La2Mn2SnO9 (C2/m)

The starting structure is that of La2Ti2SiO9 (C2/m), with Ti replaced by Mn, and Si replaced by Sn.

VASP relaxed the atoms and the lattice in PBE+U, with PBE PAW potentials (O, Mn_pv, Sn_d, La), a 520 eV cutoff, Gaussian smearing of 0.05 eV, U = 3.9 eV on Mn d and 4×4×3 k-points along the computed cell's own vectors. r2SCAN was run once at that geometry, with no U, from the same starting spins. The spins are collinear and spin–orbit coupling is left out, so no moment has an orbital part. An atom's moment is the part within a sphere round it, so the atoms' moments needn't add up to the cell's. In a test, such moments on V to Ni lay typically 0.2 to 0.4 μB from measured ordered moments. In a test, a search of spin orders like the one below ended with antiparallel spins for three in four known antiferromagnets, and with parallel ones for seven in eight ferromagnets.

Computing times, on virtual CPUs of a shared Intel Xeon server
Method | k-points | Work | Runs | Total CPU time
PBE+U (VASP) | 4×4×3 | 1 cell of 28 atoms, relaxed | 4 | 5.5 h
r2SCAN (VASP) | 4×4×3 | 1 cell of 28 atoms, fixed geometry | 1 | 3.2 h
A total includes any relaxation, mostly from another method's geometry, and further runs for band edges, spin states, other properties or references, whose cells and meshes can differ.

A machine-learned potential finds that the relaxed structure, once disturbed, distorts and gains about 27 meV per atom or more. The PBE+U formation energy is against the pure elements, each relaxed by the same method but with no U on Mn. It includes the fitted corrections of Wang et al. (2021) that the Materials Project uses: −0.687 eV for each O and −1.668 eV for each Mn. In a test on known compounds, such values lay typically 0.05 eV per atom from measured enthalpies, and over 0.18 in one case of ten. It doesn't show whether the crystal is stable against other compounds.

Net spin moment of the 28-atom cell: PBE+U gives 12.00 μB, r2SCAN gives 12.00 μB
Formation energy: PBE+U gives −2.575 eV/atom
Volume: PBE+U gives 13.23 Å³ per atom

In PBE+U the state given has parallel spins, and a gap at the computed k-points. Its spins started with sizes of 5 μB on Mn. The crystal was first relaxed from a start with parallel spins, and two other patterns of signs were then tried at that geometry. The first state is the one given. The nearest other had antiparallel spins that cancel, and lay 13 meV per atom of Mn above it. An order that wasn't tried may lie lower. The relaxation kept the symmetry of the atoms and their starting spins. Any distortions of under 0.02 Å were then averaged out.

The crystal is monoclinic, C2/m (No. 12), with a = 17.184 Å, b = 6.135 Å, c = 7.621 Å, β = 112.7°. These and the sites are of the conventional cell, and the computed one has 28 atoms.

Element | Site | Position | Spin moment in PBE+U (μB) | Spin moment in r2SCAN (μB)
O | 8j | 0.1135, 0.2071, 0.0156 | −0.03 | 0.00
O | 8j | 0.1546, 0.2733, 0.4560 | −0.04 | 0.02
O | 4i | 0.3452, 0, 0.2713 | −0.04 | −0.02
O | 4i | 0.7630, 0, 0.1695 | −0.01 | 0.00
O | 4i | 0.5154, 0, 0.1735 | −0.11 | −0.05
O | 4i | 0.0259, 0, 0.1801 | −0.14 | −0.04
O | 4h | 0, 0.2885, 1/2 | −0.06 | 0.00
Mn | 4g | 0, 0.2305, 0 | 3.23 | 2.98
Mn | 4i | 0.4197, 0, 0.5423 | 3.14 | 2.89
Sn | 4i | 0.3510, 0, 0.0208 | 0.01 | 0.01
La | 4i | 0.2086, 0, 0.3278 | 0.00 | 0.01
La | 4i | 0.1011, 0, 0.6893 | 0.01 | 0.01